Relaxed structures: SnPbSeTe

In SnPbSeTe, every Pb atom was replaced by Zn, Cd, Eu or Hg. Each began in the structure of SnPbSeTe, and the atoms and the lattice relaxed within its symmetry.

SnPbSeTe (I-4m2), unstable to distortion according to a learned potential, relaxed in PBEsol (VASP):
{"group": "I-4m2", "cell": {"a": 6.221, "c": 12.382}, "sites": [["Pb", "4e", 0, 0, 0.2411], ["Se", "2a", 0, 0, 0], ["Se", "2c", 0, 0.5, 0.25], ["Sn", "4f", 0, 0.5, 0.0089], ["Te", "2b", 0, 0, 0.5], ["Te", "2d", 0, 0.5, 0.75]]}

CdSnSeTe (I-4m2), held on the lattice of SnPbSeTe, relaxed in PBEsol (VASP):
{"group": "I-4m2", "cell": {"a": 6.22, "c": 12.381}, "sites": [["Cd", "4e", 0, 0, 0.2394], ["Se", "2a", 0, 0, 0], ["Se", "2c", 0, 0.5, 0.25], ["Sn", "4f", 0, 0.5, 0.0113], ["Te", "2b", 0, 0, 0.5], ["Te", "2d", 0, 0.5, 0.75]]}
